Relaxed structures: WMoGeSi3

One point defect at a time was put into WMoGeSi3: Ge vacancy; W-on-Ge antisite; Ge-on-Mo antisite. The perfect cell has 24 atoms. Its lattice was held, and the atoms relaxed.

A neutral Ge vacancy in WMoGeSi3 (P4mm), 24-atom cell, relaxed in PBEsol (GPAW):
{"group": "I4mm", "cell": {"a": 6.451, "c": 15.847}, "sites": [["Ge", "2a", 0, 0, 0.6631], ["Ge", "4b", 0, 0.5, 0.1669], ["Mo", "2a", 0, 0, 0.4988], ["Mo", "2a", 0, 0, 0.9955], ["Mo", "4b", 0, 0.5, 0.4986], ["Si", "2a", 0, 0, 0.3251], ["Si", "2a", 0, 0, 0.8349], ["Si", "4b", 0, 0.5, 0.3348], ["Si", "8c", 0.2362, 0.2362, 0.0828], ["Si", "8c", 0.2462, 0.2462, 0.4176], ["W", "8c", 0.2455, 0.2455, 0.7532]]}

A neutral W-on-Ge antisite in WMoGeSi3 (P4mm), 24-atom cell, relaxed in PBEsol (GPAW):
{"group": "I4mm", "cell": {"a": 6.451, "c": 15.847}, "sites": [["Ge", "2a", 0, 0, 0.6669], ["Ge", "4b", 0, 0.5, 0.1659], ["Mo", "2a", 0, 0, 0.499], ["Mo", "2a", 0, 0, 0.9998], ["Mo", "4b", 0, 0.5, 0.4977], ["Si", "2a", 0, 0, 0.3338], ["Si", "2a", 0, 0, 0.8355], ["Si", "4b", 0, 0.5, 0.3358], ["Si", "8c", 0.2492, 0.2492, 0.0788], ["Si", "8c", 0.2493, 0.2493, 0.4174], ["W", "2a", 0, 0, 0.1662], ["W", "8c", 0.2487, 0.2487, 0.7539]]}

A neutral Ge-on-Mo antisite in WMoGeSi3 (P4mm), 24-atom cell, relaxed in PBEsol (GPAW):
{"group": "I4mm", "cell": {"a": 6.451, "c": 15.847}, "sites": [["Ge", "2a", 0, 0, 0.1675], ["Ge", "2a", 0, 0, 0.4932], ["Ge", "2a", 0, 0, 0.6682], ["Ge", "4b", 0, 0.5, 0.1682], ["Mo", "2a", 0, 0, 0.9993], ["Mo", "4b", 0, 0.5, 0.4994], ["Si", "2a", 0, 0, 0.3314], ["Si", "2a", 0, 0, 0.8333], ["Si", "4b", 0, 0.5, 0.3354], ["Si", "8c", 0.241, 0.241, 0.9161], ["Si", "8c", 0.2456, 0.2456, 0.0803], ["W", "8c", 0.2494, 0.2494, 0.2539]]}
